Tetragonal In3AuSb4 from first principles

This crystal was derived from In3GaSb4 (I-42m) by replacing Ga by Au.

The geometry is from r2SCAN (our DFT code, 500 eV cutoff) under symmetry constraints. Values from the hybrid HSE06 (our DFT code), PBEsol (our DFT code) and the machine-learned potential MACE-MPA-0 follow a separate relaxation.

Computing times, on virtual CPUs of a shared AMD EPYC server
Method | k-points | One run
r2SCAN (our DFT code) | 8×8×8 | 2.6 min on 1 CPU
PBEsol (our DFT code) | 8×8×8 | 1.8 min on 1 CPU
MS-PBEl (VASP) | 8×8×8 | not given
SCAN (VASP) | 8×8×8 | not given
HSE06 (our DFT code) | 8×8×8 | 60 s on 16 CPUs
MACE-MPA-0 | n/a | under 1 s on 1 CPU
One run is the wall time to compute the 8-atom cell from scratch, at fixed geometry with those k-points, plus any analysis of its bands, orbitals and charges, which differs between methods.

HSE06 tends to make a metal's bands too wide and its moments too large, so a GGA is often nearer to measurement. The density of states is a broadened average over interpolated bands, and can be 20% or more from the value at the Fermi level itself.

Tetragonal, I-42m (No. 121), with a = 6.366 Å, c = 13.289 Å
Au 2b (0, 0, 1/2)
In 2a (0, 0, 0), 4d (0, 1/2, 1/4)
Sb 8i (0.263, 0.263, 0.1212)

At 0 K, r2SCAN finds no imaginary vibration at the zone centre, though PBEsol finds almost no stiffness against one strain.

Property | Method and value
Formation energy (eV/atom) | r2SCAN gives −0.090, HSE06 gives −0.054, PBEsol gives 0.030, MACE-MPA-0 gives −0.060
Volume per atom (Å³) | r2SCAN gives 33.66, HSE06 gives 33.57, PBEsol gives 33.06, MACE-MPA-0 gives 34.52
Bulk modulus (GPa) | MACE-MPA-0 gives 41
Density of states at E_F (states/eV per atom) | r2SCAN gives 0.50, HSE06 gives 0.43, PBEsol gives 0.51
Highest phonon at Γ (cm⁻¹) | r2SCAN gives 171, PBEsol gives 171, MACE-MPA-0 gives 154

It has no band gap in r2SCAN. It has none in HSE06 either.